Relaxed structures: AuAl

The amount of In in AuAl was varied, by putting it in place of one Al atom in cells of 54, 36 and 24 atoms. In each cell the atoms and the lattice relaxed.

AuAl (P-6m2), relaxed in r2SCAN (our DFT code):
{"group": "P-6m2", "cell": {"a": 3.931, "c": 2.783}, "sites": [["Al", "1b", 0, 0, 0.5], ["Au", "1e", "2/3", "1/3", 0]]}

AuAl (P-6m2), relaxed in PBEsol (our DFT code):
{"group": "P-6m2", "cell": {"a": 3.903, "c": 2.786}, "sites": [["Al", "1b", 0, 0, 0.5], ["Au", "1e", "2/3", "1/3", 0]]}

AuAl (P-6m2), relaxed in WC (GPAW):
{"group": "P-6m2", "cell": {"a": 3.908, "c": 2.806}, "sites": [["Al", "1b", 0, 0, 0.5], ["Au", "1e", "2/3", "1/3", 0]]}

AuAl (P-6m2), relaxed in r2SCAN+D4 (our DFT code):
{"group": "P-6m2", "cell": {"a": 3.913, "c": 2.778}, "sites": [["Al", "1b", 0, 0, 0.5], ["Au", "1e", "2/3", "1/3", 0]]}

AuAl (P-6m2), relaxed in HSE06 (our DFT code):
{"group": "P-6m2", "cell": {"a": 3.883, "c": 2.848}, "sites": [["Al", "1b", 0, 0, 0.5], ["Au", "1e", "2/3", "1/3", 0]]}

AuAl (P-6m2), relaxed in HSE12s (our DFT code):
{"group": "P-6m2", "cell": {"a": 3.884, "c": 2.847}, "sites": [["Al", "1b", 0, 0, 0.5], ["Au", "1e", "2/3", "1/3", 0]]}

AuAl (P-6m2), relaxed in rev-vdW-DF2 (CP2K):
{"group": "P-6m2", "cell": {"a": 3.926, "c": 2.814}, "sites": [["Al", "1b", 0, 0, 0.5], ["Au", "1e", "2/3", "1/3", 0]]}

In substituting for Al in AuAl (P-6m2), 3.7% In, relaxed in r2SCAN (our DFT code):
{"group": "R3m", "cell": {"a": 11.796, "c": 25.218}, "sites": [["Al", "3a", 0, 0, 0.0554], ["Al", "3a", 0, 0, 0.1666], ["Al", "3a", 0, 0, 0.2778], ["Al", "3a", 0, 0, 0.389], ["Al", "3a", 0, 0, 0.5], ["Al", "3a", 0, 0, 0.6112], ["Al", "3a", 0, 0, 0.7221], ["Al", "3a", 0, 0, 0.8335], ["Al", "18c", 0.0026, 0.3349, 0.3894], ["Al", "18c", 0.0027, 0.3349, 0.1662], ["Al", "18c", 0.0032, 0.335, 0.2778], ["Au", "9b", 0.095, 0.5475, 0.6676], ["Au", "9b", 0.0951, 0.5476, 0.5545], ["Au", "9b", 0.11, 0.22, 0.7779], ["Au", "9b", 0.11, 0.2201, 0.111], ["Au", "9b", 0.1107, 0.2214, 0.3333], ["Au", "9b", 0.1107, 0.2214, 0.4444], ["Au", "9b", 0.1107, 0.2215, 0.5557], ["Au", "9b", 0.1109, 0.2218, 0.222], ["Au", "9b", 0.111, 0.222, 0.6669], ["In", "3a", 0, 0, 0.9445]]}

In substituting for Al in AuAl (P-6m2), 3.7% In, relaxed in PBEsol (our DFT code):
{"group": "R3m", "cell": {"a": 11.681, "c": 25.335}, "sites": [["Al", "3a", 0, 0, 0.0548], ["Al", "3a", 0, 0, 0.1665], ["Al", "3a", 0, 0, 0.2777], ["Al", "3a", 0, 0, 0.389], ["Al", "3a", 0, 0, 0.5001], ["Al", "3a", 0, 0, 0.6113], ["Al", "3a", 0, 0, 0.7222], ["Al", "3a", 0, 0, 0.8341], ["Al", "18c", 0.0027, 0.3349, 0.3894], ["Al", "18c", 0.0028, 0.3348, 0.1662], ["Al", "18c", 0.0032, 0.3349, 0.2778], ["Au", "9b", 0.0956, 0.5478, 0.6677], ["Au", "9b", 0.0956, 0.5478, 0.5545], ["Au", "9b", 0.11, 0.2199, 0.778], ["Au", "9b", 0.11, 0.2201, 0.1109], ["Au", "9b", 0.1106, 0.2211, 0.4445], ["Au", "9b", 0.1107, 0.2213, 0.3333], ["Au", "9b", 0.1108, 0.2216, 0.222], ["Au", "9b", 0.1108, 0.2216, 0.5557], ["Au", "9b", 0.111, 0.2219, 0.6669], ["In", "3a", 0, 0, 0.9444]]}

In substituting for Al in AuAl (P-6m2), 3.7% In, relaxed in r2SCAN+D4 (our DFT code):
{"group": "R3m", "cell": {"a": 11.729, "c": 25.213}, "sites": [["Al", "3a", 0, 0, 0.0553], ["Al", "3a", 0, 0, 0.1666], ["Al", "3a", 0, 0, 0.2777], ["Al", "3a", 0, 0, 0.389], ["Al", "3a", 0, 0, 0.5001], ["Al", "3a", 0, 0, 0.6112], ["Al", "3a", 0, 0, 0.7221], ["Al", "3a", 0, 0, 0.8337], ["Al", "18c", 0.0027, 0.3349, 0.3894], ["Al", "18c", 0.0027, 0.3349, 0.1662], ["Al", "18c", 0.0032, 0.335, 0.2778], ["Au", "9b", 0.0952, 0.5476, 0.6676], ["Au", "9b", 0.0953, 0.5477, 0.5545], ["Au", "9b", 0.11, 0.22, 0.7779], ["Au", "9b", 0.11, 0.2201, 0.111], ["Au", "9b", 0.1106, 0.2212, 0.4444], ["Au", "9b", 0.1107, 0.2214, 0.3333], ["Au", "9b", 0.1108, 0.2215, 0.5557], ["Au", "9b", 0.1109, 0.2218, 0.222], ["Au", "9b", 0.111, 0.222, 0.6669], ["In", "3a", 0, 0, 0.9445]]}

In substituting for Al in AuAl (P-6m2), 3.7% In, relaxed in HSE06 (our DFT code):
{"group": "R3m", "cell": {"a": 11.778, "c": 25.387}, "sites": [["Al", "3a", 0, 0, 0.055], ["Al", "3a", 0, 0, 0.1665], ["Al", "3a", 0, 0, 0.2778], ["Al", "3a", 0, 0, 0.389], ["Al", "3a", 0, 0, 0.5], ["Al", "3a", 0, 0, 0.6113], ["Al", "3a", 0, 0, 0.7222], ["Al", "3a", 0, 0, 0.8339], ["Al", "18c", 0.0027, 0.3349, 0.3894], ["Al", "18c", 0.0028, 0.3349, 0.1662], ["Al", "18c", 0.0034, 0.335, 0.2778], ["Au", "9b", 0.0948, 0.5474, 0.6676], ["Au", "9b", 0.0948, 0.5474, 0.5545], ["Au", "9b", 0.1099, 0.2199, 0.7779], ["Au", "9b", 0.11, 0.2199, 0.1109], ["Au", "9b", 0.1106, 0.2212, 0.3333], ["Au", "9b", 0.1107, 0.2215, 0.4445], ["Au", "9b", 0.1107, 0.2215, 0.5557], ["Au", "9b", 0.1108, 0.2216, 0.222], ["Au", "9b", 0.111, 0.2219, 0.6669], ["In", "3a", 0, 0, 0.9444]]}

In substituting for Al in AuAl (P-6m2), 3.7% In, relaxed in HSE12s (our DFT code):
{"group": "R3m", "cell": {"a": 11.782, "c": 25.38}, "sites": [["Al", "3a", 0, 0, 0.0551], ["Al", "3a", 0, 0, 0.1665], ["Al", "3a", 0, 0, 0.2777], ["Al", "3a", 0, 0, 0.389], ["Al", "3a", 0, 0, 0.5], ["Al", "3a", 0, 0, 0.6113], ["Al", "3a", 0, 0, 0.7222], ["Al", "3a", 0, 0, 0.8338], ["Al", "18c", 0.0026, 0.3348, 0.3894], ["Al", "18c", 0.0027, 0.3349, 0.1662], ["Al", "18c", 0.0033, 0.335, 0.2778], ["Au", "9b", 0.095, 0.5475, 0.6676], ["Au", "9b", 0.095, 0.5475, 0.5545], ["Au", "9b", 0.11, 0.22, 0.7779], ["Au", "9b", 0.11, 0.2201, 0.1109], ["Au", "9b", 0.1106, 0.2213, 0.3333], ["Au", "9b", 0.1107, 0.2215, 0.5557], ["Au", "9b", 0.1107, 0.2215, 0.4445], ["Au", "9b", 0.1108, 0.2216, 0.222], ["Au", "9b", 0.111, 0.2219, 0.6669], ["In", "3a", 0, 0, 0.9444]]}

In substituting for Al in AuAl (P-6m2), 5.56% In, relaxed in r2SCAN (our DFT code):
{"group": "R3m", "cell": {"a": 11.835, "c": 16.791}, "sites": [["Al", "3a", 0, 0, 0.1386], ["Al", "3a", 0, 0, 0.3058], ["Al", "3a", 0, 0, 0.4725], ["Al", "3a", 0, 0, 0.6385], ["Al", "3a", 0, 0, 0.8055], ["Al", "18c", 0.0009, 0.3357, 0.1388], ["Al", "18c", 0.0034, 0.3349, 0.3055], ["Au", "9b", 0.096, 0.548, 0.5543], ["Au", "9b", 0.096, 0.548, 0.7235], ["Au", "9b", 0.1099, 0.2198, 0.2222], ["Au", "9b", 0.11, 0.2199, 0.7223], ["Au", "9b", 0.1106, 0.2212, 0.3889], ["Au", "9b", 0.1109, 0.2218, 0.5558], ["In", "3a", 0, 0, 0.9721]]}

In substituting for Al in AuAl (P-6m2), 5.56% In, relaxed in PBEsol (our DFT code):
{"group": "R3m", "cell": {"a": 11.732, "c": 16.84}, "sites": [["Al", "3a", 0, 0, 0.1378], ["Al", "3a", 0, 0, 0.3056], ["Al", "3a", 0, 0, 0.4726], ["Al", "3a", 0, 0, 0.6387], ["Al", "3a", 0, 0, 0.8062], ["Al", "18c", 0.001, 0.3359, 0.1388], ["Al", "18c", 0.0035, 0.3349, 0.3055], ["Au", "9b", 0.0964, 0.5482, 0.7235], ["Au", "9b", 0.0965, 0.5482, 0.5543], ["Au", "9b", 0.1099, 0.2197, 0.222], ["Au", "9b", 0.11, 0.22, 0.7224], ["Au", "9b", 0.1104, 0.2209, 0.3888], ["Au", "9b", 0.1108, 0.2216, 0.5559], ["In", "3a", 0, 0, 0.9721]]}

In substituting for Al in AuAl (P-6m2), 5.56% In, relaxed in r2SCAN+D4 (our DFT code):
{"group": "R3m", "cell": {"a": 11.775, "c": 16.775}, "sites": [["Al", "3a", 0, 0, 0.1385], ["Al", "3a", 0, 0, 0.3057], ["Al", "3a", 0, 0, 0.4725], ["Al", "3a", 0, 0, 0.6386], ["Al", "3a", 0, 0, 0.8056], ["Al", "18c", 0.0009, 0.3358, 0.1388], ["Al", "18c", 0.0034, 0.3349, 0.3055], ["Au", "9b", 0.0963, 0.5481, 0.5543], ["Au", "9b", 0.0963, 0.5481, 0.7235], ["Au", "9b", 0.1099, 0.2199, 0.2222], ["Au", "9b", 0.11, 0.22, 0.7223], ["Au", "9b", 0.1105, 0.2211, 0.3888], ["Au", "9b", 0.1108, 0.2217, 0.5558], ["In", "3a", 0, 0, 0.9721]]}

In substituting for Al in AuAl (P-6m2), 5.56% In, relaxed in HSE06 (our DFT code):
{"group": "R3m", "cell": {"a": 11.827, "c": 16.886}, "sites": [["Al", "3a", 0, 0, 0.138], ["Al", "3a", 0, 0, 0.3058], ["Al", "3a", 0, 0, 0.4726], ["Al", "3a", 0, 0, 0.6385], ["Al", "3a", 0, 0, 0.806], ["Al", "18c", 0.001, 0.3358, 0.1388], ["Al", "18c", 0.0035, 0.3349, 0.3055], ["Au", "9b", 0.0958, 0.5479, 0.7235], ["Au", "9b", 0.0958, 0.5479, 0.5542], ["Au", "9b", 0.1097, 0.2195, 0.2221], ["Au", "9b", 0.1099, 0.2197, 0.7223], ["Au", "9b", 0.1105, 0.2211, 0.3889], ["Au", "9b", 0.1109, 0.2218, 0.5559], ["In", "3a", 0, 0, 0.9721]]}

In substituting for Al in AuAl (P-6m2), 5.56% In, relaxed in HSE12s (our DFT code):
{"group": "R3m", "cell": {"a": 11.832, "c": 16.88}, "sites": [["Al", "3a", 0, 0, 0.1382], ["Al", "3a", 0, 0, 0.3058], ["Al", "3a", 0, 0, 0.4726], ["Al", "3a", 0, 0, 0.6385], ["Al", "3a", 0, 0, 0.8059], ["Al", "18c", 0.001, 0.3358, 0.1388], ["Al", "18c", 0.0034, 0.3349, 0.3055], ["Au", "9b", 0.0959, 0.5479, 0.7235], ["Au", "9b", 0.096, 0.548, 0.5543], ["Au", "9b", 0.1098, 0.2196, 0.2222], ["Au", "9b", 0.1099, 0.2198, 0.7223], ["Au", "9b", 0.1105, 0.2211, 0.3889], ["Au", "9b", 0.1109, 0.2218, 0.5559], ["In", "3a", 0, 0, 0.9721]]}

In substituting for Al in AuAl (P-6m2), 8.33% In, relaxed in r2SCAN (our DFT code):
{"group": "P-6m2", "cell": {"a": 7.881, "c": 8.444}, "sites": [["Al", "2g", 0, 0, 0.3322], ["Al", "3j", 0.0036, 0.5018, 0], ["Al", "6n", 0.0033, 0.5017, 0.336], ["Au", "1d", "1/3", "2/3", 0.5], ["Au", "2h", "1/3", "2/3", "1/6"], ["Au", "3k", 0.3276, 0.1638, 0.5], ["Au", "6n", 0.3547, 0.1773, 0.1703], ["In", "1a", 0, 0, 0]]}

In substituting for Al in AuAl (P-6m2), 8.33% In, relaxed in PBEsol (our DFT code):
{"group": "P-6m2", "cell": {"a": 7.822, "c": 8.452}, "sites": [["Al", "2g", 0, 0, 0.3309], ["Al", "3j", 0.0039, 0.5019, 0], ["Al", "6n", 0.003, 0.5015, 0.3363], ["Au", "1d", "1/3", "2/3", 0.5], ["Au", "2h", "1/3", "2/3", 0.1668], ["Au", "3k", 0.3268, 0.1634, 0.5], ["Au", "6n", 0.3543, 0.1772, 0.1704], ["In", "1a", 0, 0, 0]]}

In substituting for Al in AuAl (P-6m2), 8.33% In, relaxed in WC (GPAW):
{"group": "P-6m2", "cell": {"a": 7.838, "c": 8.5}, "sites": [["Al", "2g", 0, 0, 0.3305], ["Al", "3j", 0.0038, 0.5019, 0], ["Al", "6n", 0.0028, 0.5014, 0.3364], ["Au", "1d", "1/3", "2/3", 0.5], ["Au", "2h", "1/3", "2/3", 0.1669], ["Au", "3k", 0.3263, 0.1631, 0.5], ["Au", "6n", 0.354, 0.177, 0.1702], ["In", "1a", 0, 0, 0]]}

In substituting for Al in AuAl (P-6m2), 8.33% In, relaxed in r2SCAN+D4 (our DFT code):
{"group": "P-6m2", "cell": {"a": 7.844, "c": 8.431}, "sites": [["Al", "2g", 0, 0, 0.3319], ["Al", "3j", 0.0038, 0.5019, 0], ["Al", "6n", 0.0033, 0.5017, 0.3361], ["Au", "1d", "1/3", "2/3", 0.5], ["Au", "2h", "1/3", "2/3", 0.1667], ["Au", "3k", 0.3275, 0.1637, 0.5], ["Au", "6n", 0.3545, 0.1772, 0.1703], ["In", "1a", 0, 0, 0]]}

In substituting for Al in AuAl (P-6m2), 8.33% In, relaxed in HSE06 (our DFT code):
{"group": "P-6m2", "cell": {"a": 7.884, "c": 8.475}, "sites": [["Al", "2g", 0, 0, 0.3309], ["Al", "3j", 0.0041, 0.502, 0], ["Al", "6n", 0.0033, 0.5016, 0.3364], ["Au", "1d", "1/3", "2/3", 0.5], ["Au", "2h", "1/3", "2/3", 0.1667], ["Au", "3k", 0.3262, 0.1631, 0.5], ["Au", "6n", 0.3556, 0.1778, 0.1704], ["In", "1a", 0, 0, 0]]}

In substituting for Al in AuAl (P-6m2), 8.33% In, relaxed in HSE12s (our DFT code):
{"group": "P-6m2", "cell": {"a": 7.887, "c": 8.473}, "sites": [["Al", "2g", 0, 0, 0.3312], ["Al", "3j", 0.004, 0.502, 0], ["Al", "6n", 0.0033, 0.5016, 0.3363], ["Au", "1d", "1/3", "2/3", 0.5], ["Au", "2h", "1/3", "2/3", 0.1667], ["Au", "3k", 0.3265, 0.1633, 0.5], ["Au", "6n", 0.3553, 0.1776, 0.1703], ["In", "1a", 0, 0, 0]]}

In substituting for Al in AuAl (P-6m2), 8.33% In, relaxed in rev-vdW-DF2 (CP2K):
{"group": "P-6m2", "cell": {"a": 7.88, "c": 8.532}, "sites": [["Al", "2g", 0, 0, 0.3303], ["Al", "3j", 0.0041, 0.5021, 0], ["Al", "6n", 0.0031, 0.5016, 0.3368], ["Au", "1d", "1/3", "2/3", 0.5], ["Au", "2h", "1/3", "2/3", 0.1668], ["Au", "3k", 0.3255, 0.1628, 0.5], ["Au", "6n", 0.3563, 0.1781, 0.1705], ["In", "1a", 0, 0, 0]]}
